Relaxed structures: Ge2Si7C

In Ge2Si7C, every Si atom was replaced by Sn or Pb. Each began in the structure of Ge2Si7C, and the atoms and the lattice relaxed within its symmetry.

Ge2Si7C (R3m), relaxed in optB86b-vdW (VASP):
{"group": "R3m", "cell": {"a": 3.765, "c": 46.304}, "sites": [["C", "3a", 0, 0, 0.6507], ["Ge", "3a", 0, 0, 0.0451], ["Ge", "3a", 0, 0, 0.5002], ["Si", "3a", 0, 0, 0.0971], ["Si", "3a", 0, 0, 0.2548], ["Si", "3a", 0, 0, 0.3055], ["Si", "3a", 0, 0, 0.4481], ["Si", "3a", 0, 0, 0.6919], ["Si", "3a", 0, 0, 0.8529], ["Si", "3a", 0, 0, 0.9037]]}

Ge2Si7C (R3m), relaxed in HSE06 (our DFT code):
{"group": "R3m", "cell": {"a": 3.739, "c": 46.04}, "sites": [["C", "3a", 0, 0, 0.349], ["Ge", "3a", 0, 0, 0.4999], ["Ge", "3a", 0, 0, 0.9549], ["Si", "3a", 0, 0, 0.0965], ["Si", "3a", 0, 0, 0.1474], ["Si", "3a", 0, 0, 0.3078], ["Si", "3a", 0, 0, 0.5519], ["Si", "3a", 0, 0, 0.6944], ["Si", "3a", 0, 0, 0.7452], ["Si", "3a", 0, 0, 0.9031]]}

Ge2Si7C (R3m), relaxed in HSEsol (our DFT code):
{"group": "R3m", "cell": {"a": 3.718, "c": 45.827}, "sites": [["C", "3a", 0, 0, 0.6509], ["Ge", "3a", 0, 0, 0.0451], ["Ge", "3a", 0, 0, 0.5001], ["Si", "3a", 0, 0, 0.0969], ["Si", "3a", 0, 0, 0.2549], ["Si", "3a", 0, 0, 0.3057], ["Si", "3a", 0, 0, 0.4482], ["Si", "3a", 0, 0, 0.6923], ["Si", "3a", 0, 0, 0.8525], ["Si", "3a", 0, 0, 0.9035]]}

Ge2Si7C (R3m), relaxed in LDA (CP2K):
{"group": "R3m", "cell": {"a": 3.697, "c": 45.586}, "sites": [["C", "3a", 0, 0, 0.651], ["Ge", "3a", 0, 0, 0.0451], ["Ge", "3a", 0, 0, 0.5001], ["Si", "3a", 0, 0, 0.0968], ["Si", "3a", 0, 0, 0.2549], ["Si", "3a", 0, 0, 0.3058], ["Si", "3a", 0, 0, 0.4482], ["Si", "3a", 0, 0, 0.6923], ["Si", "3a", 0, 0, 0.8525], ["Si", "3a", 0, 0, 0.9034]]}

Ge2Sn7C (R3m), relaxed in PBEsol (our DFT code):
{"group": "R3m", "cell": {"a": 4.28, "c": 53.72}, "sites": [["C", "3a", 0, 0, 0.3469], ["Ge", "3a", 0, 0, 0.5017], ["Ge", "3a", 0, 0, 0.9554], ["Sn", "3a", 0, 0, 0.0988], ["Sn", "3a", 0, 0, 0.1513], ["Sn", "3a", 0, 0, 0.3061], ["Sn", "3a", 0, 0, 0.5507], ["Sn", "3a", 0, 0, 0.6897], ["Sn", "3a", 0, 0, 0.7428], ["Sn", "3a", 0, 0, 0.9067]]}

Ge2Sn7C (R3m), relaxed in HSE06 (our DFT code):
{"group": "R3m", "cell": {"a": 4.307, "c": 53.433}, "sites": [["C", "3a", 0, 0, 0.3468], ["Ge", "3a", 0, 0, 0.5016], ["Ge", "3a", 0, 0, 0.9553], ["Sn", "3a", 0, 0, 0.0985], ["Sn", "3a", 0, 0, 0.1513], ["Sn", "3a", 0, 0, 0.3058], ["Sn", "3a", 0, 0, 0.5509], ["Sn", "3a", 0, 0, 0.6902], ["Sn", "3a", 0, 0, 0.7435], ["Sn", "3a", 0, 0, 0.9062]]}

Ge2Sn7C (R3m), relaxed in HSEsol (our DFT code):
{"group": "R3m", "cell": {"a": 4.262, "c": 52.958}, "sites": [["C", "3a", 0, 0, 0.3469], ["Ge", "3a", 0, 0, 0.5016], ["Ge", "3a", 0, 0, 0.9553], ["Sn", "3a", 0, 0, 0.0985], ["Sn", "3a", 0, 0, 0.1512], ["Sn", "3a", 0, 0, 0.3058], ["Sn", "3a", 0, 0, 0.5509], ["Sn", "3a", 0, 0, 0.6902], ["Sn", "3a", 0, 0, 0.7434], ["Sn", "3a", 0, 0, 0.9062]]}

Ge2Pb7C (R3m), unstable to distortion according to a learned potential, relaxed in PBEsol (our DFT code):
{"group": "R3m", "cell": {"a": 4.419, "c": 57.378}, "sites": [["C", "3a", 0, 0, 0.3459], ["Ge", "3a", 0, 0, 0.5025], ["Ge", "3a", 0, 0, 0.9554], ["Pb", "3a", 0, 0, 0.1004], ["Pb", "3a", 0, 0, 0.1525], ["Pb", "3a", 0, 0, 0.306], ["Pb", "3a", 0, 0, 0.5497], ["Pb", "3a", 0, 0, 0.6879], ["Pb", "3a", 0, 0, 0.7412], ["Pb", "3a", 0, 0, 0.9085]]}

Ge2Pb7C (R3m), unstable to distortion according to a learned potential, relaxed in optB86b-vdW (VASP):
{"group": "R3m", "cell": {"a": 4.468, "c": 57.934}, "sites": [["C", "3a", 0, 0, 0.6535], ["Ge", "3a", 0, 0, 0.0446], ["Ge", "3a", 0, 0, 0.4977], ["Pb", "3a", 0, 0, 0.0917], ["Pb", "3a", 0, 0, 0.2588], ["Pb", "3a", 0, 0, 0.3119], ["Pb", "3a", 0, 0, 0.4503], ["Pb", "3a", 0, 0, 0.6938], ["Pb", "3a", 0, 0, 0.8479], ["Pb", "3a", 0, 0, 0.8999]]}

Ge2Pb7C (R3m), unstable to distortion according to a learned potential, relaxed in HSE06 (our DFT code):
{"group": "R3m", "cell": {"a": 4.45, "c": 57.176}, "sites": [["C", "3a", 0, 0, 0.6543], ["Ge", "3a", 0, 0, 0.0447], ["Ge", "3a", 0, 0, 0.4974], ["Pb", "3a", 0, 0, 0.0918], ["Pb", "3a", 0, 0, 0.2582], ["Pb", "3a", 0, 0, 0.3119], ["Pb", "3a", 0, 0, 0.4499], ["Pb", "3a", 0, 0, 0.6943], ["Pb", "3a", 0, 0, 0.8475], ["Pb", "3a", 0, 0, 0.8998]]}

Ge2Pb7C (R3m), unstable to distortion according to a learned potential, relaxed in HSEsol (our DFT code):
{"group": "R3m", "cell": {"a": 4.393, "c": 56.543}, "sites": [["C", "3a", 0, 0, 0.3459], ["Ge", "3a", 0, 0, 0.5025], ["Ge", "3a", 0, 0, 0.9553], ["Pb", "3a", 0, 0, 0.1002], ["Pb", "3a", 0, 0, 0.1524], ["Pb", "3a", 0, 0, 0.3057], ["Pb", "3a", 0, 0, 0.55], ["Pb", "3a", 0, 0, 0.6883], ["Pb", "3a", 0, 0, 0.7417], ["Pb", "3a", 0, 0, 0.9081]]}

Ge2Pb7C (R3m), unstable to distortion according to a learned potential, relaxed in LDA (CP2K):
{"group": "R3m", "cell": {"a": 4.33, "c": 55.026}, "sites": [["C", "3a", 0, 0, 0.6538], ["Ge", "3a", 0, 0, 0.0448], ["Ge", "3a", 0, 0, 0.4979], ["Pb", "3a", 0, 0, 0.0927], ["Pb", "3a", 0, 0, 0.2577], ["Pb", "3a", 0, 0, 0.3109], ["Pb", "3a", 0, 0, 0.4497], ["Pb", "3a", 0, 0, 0.6944], ["Pb", "3a", 0, 0, 0.8478], ["Pb", "3a", 0, 0, 0.9003]]}
